Relaxed structures: WMoS3Te

In WMoS3Te, one W atom in 6 (next to 3 S and 3 Te) was replaced by Ga, Sb or Bi. All runs used one cell of 36 atoms, in which the atoms and the lattice relaxed.

WMoS3Te (P3m1), relaxed in PBE+D3(BJ) (GPAW):
{"group": "P3m1", "cell": {"a": 3.23, "c": 24.958}, "sites": [["Mo", "1b", "1/3", "2/3", 0.1152], ["Mo", "1c", "2/3", "1/3", 0.878], ["S", "1b", "1/3", "2/3", 0.3161], ["S", "1b", "1/3", "2/3", 0.4403], ["S", "1b", "1/3", "2/3", 0.8163], ["S", "1b", "1/3", "2/3", 0.9398], ["S", "1c", "2/3", "1/3", 0.0548], ["S", "1c", "2/3", "1/3", 0.556], ["Te", "1c", "2/3", "1/3", 0.1932], ["Te", "1c", "2/3", "1/3", 0.6954], ["W", "1b", "1/3", "2/3", 0.6169], ["W", "1c", "2/3", "1/3", 0.3781]]}

Ga substituting for W (next to 3 S and 3 Te) in WMoS3Te (P3m1), 1 in 6, relaxed in PBE+D3(BJ) (GPAW):
{"group": "P31m", "cell": {"a": 5.597, "c": 25.169}, "sites": [["Ga", "1a", 0, 0, 0.5954], ["Mo", "1a", 0, 0, 0.1159], ["Mo", "2b", "1/3", "2/3", 0.1159], ["Mo", "3c", 0, 0.3337, 0.8813], ["S", "1a", 0, 0, 0.3152], ["S", "1a", 0, 0, 0.4385], ["S", "1a", 0, 0, 0.8202], ["S", "1a", 0, 0, 0.9425], ["S", "2b", "1/3", "2/3", 0.3152], ["S", "2b", "1/3", "2/3", 0.4383], ["S", "2b", "1/3", "2/3", 0.8201], ["S", "2b", "1/3", "2/3", 0.9426], ["S", "3c", 0, 0.3333, 0.0561], ["S", "3c", 0, 0.3642, 0.5532], ["Te", "3c", 0, 0.3241, 0.6968], ["Te", "3c", 0, 0.3333, 0.1933], ["W", "2b", "1/3", "2/3", 0.618], ["W", "3c", 0, 0.3333, 0.3767]]}

Sb substituting for W (next to 3 S and 3 Te) in WMoS3Te (P3m1), 1 in 6, spin-polarized, relaxed in PBE+D3(BJ) (GPAW):
{"group": "P31m", "cell": {"a": 5.612, "c": 25.31}, "sites": [["Mo", "1a", 0, 0, 0.1162], ["Mo", "2b", "1/3", "2/3", 0.1162], ["Mo", "3c", 0, 0.3334, 0.8823], ["S", "1a", 0, 0, 0.3142], ["S", "1a", 0, 0, 0.4367], ["S", "1a", 0, 0, 0.8214], ["S", "1a", 0, 0, 0.9431], ["S", "2b", "1/3", "2/3", 0.3142], ["S", "2b", "1/3", "2/3", 0.4363], ["S", "2b", "1/3", "2/3", 0.8217], ["S", "2b", "1/3", "2/3", 0.9432], ["S", "3c", 0, 0.3333, 0.0568], ["S", "3c", 0, 0.3804, 0.5506], ["Sb", "1a", 0, 0, 0.6011], ["Te", "3c", 0, 0.3333, 0.193], ["Te", "3c", 0, 0.3395, 0.6989], ["W", "2b", "1/3", "2/3", 0.6169], ["W", "3c", 0, 0.3331, 0.3753]]}

Bi substituting for W (next to 3 S and 3 Te) in WMoS3Te (P3m1), 1 in 6, relaxed in PBE+D3(BJ) (GPAW):
{"group": "P31m", "cell": {"a": 5.638, "c": 25.274}, "sites": [["Bi", "1a", 0, 0, 0.5957], ["Mo", "1a", 0, 0, 0.1162], ["Mo", "2b", "1/3", "2/3", 0.1162], ["Mo", "3c", 0, 0.3334, 0.8829], ["S", "1a", 0, 0, 0.3141], ["S", "1a", 0, 0, 0.4365], ["S", "1a", 0, 0, 0.8222], ["S", "1a", 0, 0, 0.9436], ["S", "2b", "1/3", "2/3", 0.3141], ["S", "2b", "1/3", "2/3", 0.4359], ["S", "2b", "1/3", "2/3", 0.8223], ["S", "2b", "1/3", "2/3", 0.9436], ["S", "3c", 0, 0.3333, 0.0569], ["S", "3c", 0, 0.4076, 0.5499], ["Te", "3c", 0, 0.3325, 0.6994], ["Te", "3c", 0, 0.3333, 0.1928], ["W", "2b", "1/3", "2/3", 0.6182], ["W", "3c", 0, 0.3329, 0.3751]]}
